Relaxed structures: Na3Ag3O2I2

Biaxial strain was applied to Na3Ag3O2I2 in the (001) plane. Positive strain is tensile. The atoms and the rest of the lattice relaxed, so that the only stress is the imposed one.

Na3Ag3O2I2 (P-4m2), -2% biaxial strain in the (001) plane, relaxed in PBEsol (VASP):
{"group": "P-4m2", "cell": {"a": 4.543, "c": 9.195}, "sites": [["Ag", "1d", 0, 0, 0.5], ["Ag", "2g", 0, 0.5, 0.2687], ["I", "1b", 0.5, 0.5, 0], ["I", "1c", 0.5, 0.5, 0.5], ["Na", "1a", 0, 0, 0], ["Na", "2g", 0, 0.5, 0.74], ["O", "2e", 0, 0, 0.2555]]}

Na3Ag3O2I2 (P-4m2), -1% biaxial strain in the (001) plane, relaxed in PBEsol (VASP):
{"group": "P-4m2", "cell": {"a": 4.589, "c": 9.087}, "sites": [["Ag", "1d", 0, 0, 0.5], ["Ag", "2g", 0, 0.5, 0.2713], ["I", "1b", 0.5, 0.5, 0], ["I", "1c", 0.5, 0.5, 0.5], ["Na", "1a", 0, 0, 0], ["Na", "2g", 0, 0.5, 0.7396], ["O", "2e", 0, 0, 0.2559]]}

Na3Ag3O2I2 (P-4m2), +1% biaxial strain in the (001) plane, relaxed in PBEsol (VASP):
{"group": "P-4m2", "cell": {"a": 4.682, "c": 8.903}, "sites": [["Ag", "1d", 0, 0, 0.5], ["Ag", "2g", 0, 0.5, 0.2769], ["I", "1b", 0.5, 0.5, 0], ["I", "1c", 0.5, 0.5, 0.5], ["Na", "1a", 0, 0, 0], ["Na", "2g", 0, 0.5, 0.7389], ["O", "2e", 0, 0, 0.2564]]}

Na3Ag3O2I2 (P-4m2), +2% biaxial strain in the (001) plane, relaxed in PBEsol (VASP):
{"group": "P-4m2", "cell": {"a": 4.728, "c": 8.826}, "sites": [["Ag", "1d", 0, 0, 0.5], ["Ag", "2g", 0, 0.5, 0.2798], ["I", "1b", 0.5, 0.5, 0], ["I", "1c", 0.5, 0.5, 0.5], ["Na", "1a", 0, 0, 0], ["Na", "2g", 0, 0.5, 0.7385], ["O", "2e", 0, 0, 0.2566]]}

Na3Ag3O2I2 (P-4m2), +2% biaxial strain in the (001) plane, other dimensions held, relaxed in PBEsol (VASP):
{"group": "P-4m2", "cell": {"a": 4.728, "c": 8.991}, "sites": [["Ag", "1d", 0, 0, 0.5], ["Ag", "2g", 0, 0.5, 0.2816], ["I", "1b", 0.5, 0.5, 0], ["I", "1c", 0.5, 0.5, 0.5], ["Na", "1a", 0, 0, 0], ["Na", "2g", 0, 0.5, 0.738], ["O", "2e", 0, 0, 0.2584]]}
